ZrTi2SnS8 (C2/m)

The starting structure is that of SnS2 (P-3m1), with 1/2 of the Sn replaced by Ti and 1/4 of the Sn replaced by Zr in one ordered arrangement.

Structure relaxed by PBE+D3(BJ) in the program VASP.

Computing times, on virtual CPUs of a shared server
Method | k-points | One run
PBE+D3(BJ) (VASP) | 9×6×9 | 4 min on 8 CPUs
r2SCAN+rVV10 (VASP) | 9×6×9 | 7.8 min on 12 CPUs
One run is the wall time to compute the 12-atom cell from scratch, at fixed geometry with those k-points, plus any analysis of its bands, orbitals and charges, which differs between methods.

The density of states is a broadened average over interpolated bands, and can be 20% or more from the value at the Fermi level itself. The formation energy's elemental references include the S8 molecule.

The crystal is monoclinic (C2/m). Its primitive cell in extended XYZ format, in Å:
12
Lattice="0 -3.5202 0 1.5054 0 -5.9151 10.1529 1.7601 5.9106" pbc="T T T"
S 4.644 0 -0.831
S 2.483 0 -3.541
S 3.876 -1.76 2.128
S 1.732 -1.76 -0.554
S 9.926 0 0.549
S 7.782 0 -2.133
S 9.176 -1.76 3.537
S 7.014 -1.76 0.827
Ti 6.206 -1.76 -1.479
Ti 5.453 0 1.475
Zr 0 0 0
Sn 0.753 -1.76 -2.958

Method | Formation energy (eV/atom) | Volume per atom (Å³) | Density of states within 0.4 eV of E_F (states/eV per atom)
PBE+D3(BJ) | −1.181 | 20.23 | 0.15

It has no band gap in PBE+D3(BJ), and the states at the Fermi level are mainly S p and Ti d. The tight-binding model GFN1-xTB disagrees on the volume per atom, giving 18.02 Å³.